RbGdNb2O7 (P4/mmm)

The starting structure is that of CsLaNb2O7 (P4/mmm), with La replaced by Gd, and Cs replaced by Rb.

Method
VASP relaxed the atoms and the lattice in PBE+U, with PBE PAW potentials (O, Rb_sv, Nb_pv, Gd), a 520 eV cutoff, Gaussian smearing of 0.05 eV, U = 6 eV on Gd f and 6×6×2 k-points along the computed cell's own vectors. The spins are collinear and spin–orbit coupling is left out, so no moment has an orbital part. An atom's moment is the part within a sphere round it, so the atoms' moments needn't add up to the cell's. In a test, a search of spin orders like the one below ended with antiparallel spins for three in four known antiferromagnets, and with parallel ones for seven in eight ferromagnets.

Computing times, on virtual CPUs of a shared Intel Xeon server
Method | k-points | Work | Runs | Total CPU time
PBE+U (VASP) | 6×6×2 | 1 cell of 11 atoms, relaxed | 6 | 3.4 h
A total includes any relaxation, mostly from another method's geometry, and further runs for band edges, spin states, other properties or references, whose cells and meshes can differ.

A machine-learned potential finds that the relaxed structure, once disturbed, distorts and gains about 72 meV per atom or more. The PBE+U formation energy is against the pure elements, each relaxed by the same method. It includes the fitted corrections of Wang et al. (2021) that the Materials Project uses: −0.687 eV for each O. In a test on known compounds, such values lay typically 0.05 eV per atom from measured enthalpies, and over 0.18 in one case of ten. It doesn't show whether the crystal is stable against other compounds.

Results
Property | Method and value
Net spin moment of the 11-atom cell | PBE+U gives 7.00 μB
Formation energy | PBE+U gives −3.115 eV/atom
Volume | PBE+U gives 15.68 Å³ per atom

In PBE+U the state given has parallel spins, and a gap at the computed k-points. Its spins started with sizes of 0.6 μB on Nb and 7 μB on Gd. The crystal was first relaxed from a start with parallel spins, and two other patterns of signs were then tried at that geometry. The first state is the one given. The nearest other had antiparallel spins that cancel, and lay within 1 meV per atom of Gd of it, above or below. So small a difference leaves the true order open. The relaxation kept the symmetry of the atoms and their starting spins. Any distortions of under 0.02 Å were then averaged out.

Structure
The crystal is tetragonal, P4/mmm (No. 123), with a = 3.911 Å, c = 11.279 Å. These and the sites are of the conventional cell, and the computed one has 11 atoms.

Element | Site | Position | Spin moment in PBE+U (μB)
O | 2h | 1/2, 1/2, 0.3597 | 0.00
O | 4i | 0, 1/2, 0.1578 | −0.01
O | 1c | 1/2, 1/2, 0 | −0.02
Rb | 1b | 0, 0, 1/2 | 0.00
Nb | 2h | 1/2, 1/2, 0.1989 | 0.00
Gd | 1a | 0, 0, 0 | 6.84